CaRuPtSi2 (I-4m2)

The starting structure is a calculated one from the Alexandria database (agm005017723).

We optimised the atoms and lattice with plane-wave r2SCAN in our DFT code, keeping the symmetry. For comparison we relaxed it with PBEsol (our DFT code).

Computing times, on virtual CPUs of a shared Intel Xeon server
Method | k-points | One run
r2SCAN (our DFT code) | 10×10×10 | 2.4 min on 1 CPU
PBEsol (our DFT code) | 10×10×10 | 60 s on 1 CPU
MS1 (VASP) | 10×10×10 | not given
LAK (VASP) | 10×10×10 | not given
HSE06 (our DFT code) | 8×8×8 | 1.9 min on 4 CPUs
PBEsol+DMFT (w2dynamics) | 12×12×12 | not given
One run is the wall time to compute the 5-atom cell from scratch, at fixed geometry with those k-points, plus any analysis of its bands, orbitals and charges, which differs between methods. DMFT's k-points and times are for primitive cells, which can have fewer atoms, and one run covers its bands and all the iterations of its loop.

The plasma energy is the unscreened one, from the bands' slopes on the Fermi surface, which was sampled on a fine grid of its own, and not on the k-mesh. It is not the plasmon's energy, which is shifted by transitions between bands. Among metals that have been measured, Drude fits to optical data mostly come within 10% of such values for simple and noble metals. They are up to about 40% lower for transition metals and their compounds, and lower still for strongly correlated ones. The mean over directions is a root mean square. Spin-orbit coupling can matter with Pt: in tests on metals with 5d elements, it lowered the plasma energy by 5% typically and 17% at most. The resistivity is only the part that phonons cause in a perfect, ordered crystal, by the Boltzmann equation with harmonic phonons and no thermal expansion. In tests, half of 74 compounds measured 1.1 to 2 times r2SCAN's value, or 1.2 to 2.1 times PBEsol's, in part from their defects. A quarter measured more, carbides often several times as much, and a few about a third less than was computed. Spin-orbit coupling is left out, and can matter with Pt: in tests with Ta, W, Re, Ir and Pt, leaving it out put the resistivity 4 to 36% low. The mean over directions is the inverse of the mean conductivity, and is near a polycrystal's value.

The crystal is tetragonal, I-4m2 (No. 119), with a = 4.096 Å, c = 10.044 Å. Its sites are Si 4e (0, 0, 0.3748); Ca 2a (0, 0, 0); Ru 2d (1/2, 0, 1/4); Pt 2c (0, 1/2, 1/4).

Formation energy (eV/atom): r2SCAN gives −0.950, PBEsol gives −0.911
Volume per atom (Å³): r2SCAN gives 16.85, PBEsol gives 16.59
Resistivity from phonons at 300 K (mean over directions), in μΩ cm: r2SCAN gives 12.2, PBEsol gives 12.3
Drude plasma energy (mean over directions), in eV: r2SCAN gives 4.40, PBEsol gives 4.36

It has no band gap in r2SCAN. It has none in HSE06 either. Dynamical mean-field theory (PBEsol+DMFT in w2dynamics; U = 4.7 eV and J = 0.62 eV on Ru d) describes the paramagnet at 600 K. Such results depend on U and J. The paramagnet is a Fermi liquid. It has a mass enhancement of 1.0 and no large unscreened d moment.

At 0 K, r2SCAN finds no imaginary vibration in a supercell of 320 atoms.